Relaxed structures: NbSnS4

In a sheet of NbSnS4, every S atom was replaced by Se or Te. Each began in the structure of NbSnS4, and the atoms and the in-plane lattice relaxed within its symmetry.

A sheet of NbSnTe4, relaxed in PBEsol (GPAW):
6
Lattice="7.3069 0 0 0 3.6646 0 0 0 16.3163" pbc="T T F"
Te 2.452 0 6.437
Te 5.803 1.832 6.409
Sn 0 0 8.158
Nb 3.653 1.832 8.158
Te 4.855 0 9.879
Te 1.504 1.832 9.907

A sheet of NbSnSe4, held on the lattice of NbSnS4, relaxed in PBEsol (GPAW):
6
Lattice="6.4043 0 0 0 3.4892 0 0 0 15.9006" pbc="T T F"
Se 2.18 0 6.345
Se 5.181 1.745 6.318
Sn 0 0 7.95
Nb 3.202 1.745 7.95
Se 4.224 0 9.555
Se 1.223 1.745 9.583
